Relaxed structures: Sr2ZrNbO6

In Sr2ZrNbO6, every Sr atom was replaced by Ba or Pb. Each began in the structure of Sr2ZrNbO6, and the atoms and the lattice relaxed within its symmetry.

Sr2ZrNbO6 (P4/mmm), unstable to distortion according to a learned potential, relaxed in r2SCAN (VASP):
{"group": "P4/mmm", "cell": {"a": 5.79, "c": 4.095}, "sites": [["Nb", "1c", 0.5, 0.5, 0], ["O", "1b", 0, 0, 0.5], ["O", "1d", 0.5, 0.5, 0.5], ["O", "4j", 0.2547, 0.2547, 0], ["Sr", "2e", 0, 0.5, 0.5], ["Zr", "1a", 0, 0, 0]]}

Pb2ZrNbO6 (P4/mmm), unstable to distortion according to a learned potential, relaxed in r2SCAN (VASP):
{"group": "P4/mmm", "cell": {"a": 5.813, "c": 4.114}, "sites": [["Nb", "1c", 0.5, 0.5, 0], ["O", "1b", 0, 0, 0.5], ["O", "1d", 0.5, 0.5, 0.5], ["O", "4j", 0.2558, 0.2558, 0], ["Pb", "2e", 0, 0.5, 0.5], ["Zr", "1a", 0, 0, 0]]}

Ba2ZrNbO6 (P4/mmm), held on the lattice of Sr2ZrNbO6, relaxed in r2SCAN (VASP):
{"group": "P4/mmm", "cell": {"a": 5.79, "c": 4.096}, "sites": [["Ba", "2e", 0, 0.5, 0.5], ["Nb", "1c", 0.5, 0.5, 0], ["O", "1b", 0, 0, 0.5], ["O", "1d", 0.5, 0.5, 0.5], ["O", "4j", 0.255, 0.255, 0], ["Zr", "1a", 0, 0, 0]]}

Ba2ZrNbO6 (P4/mmm), held on the lattice of Sr2ZrNbO6, relaxed in PBEsol (VASP):
{"group": "P4/mmm", "cell": {"a": 5.763, "c": 4.077}, "sites": [["Ba", "2e", 0, 0.5, 0.5], ["Nb", "1c", 0.5, 0.5, 0], ["O", "1b", 0, 0, 0.5], ["O", "1d", 0.5, 0.5, 0.5], ["O", "4j", 0.2551, 0.2551, 0], ["Zr", "1a", 0, 0, 0]]}
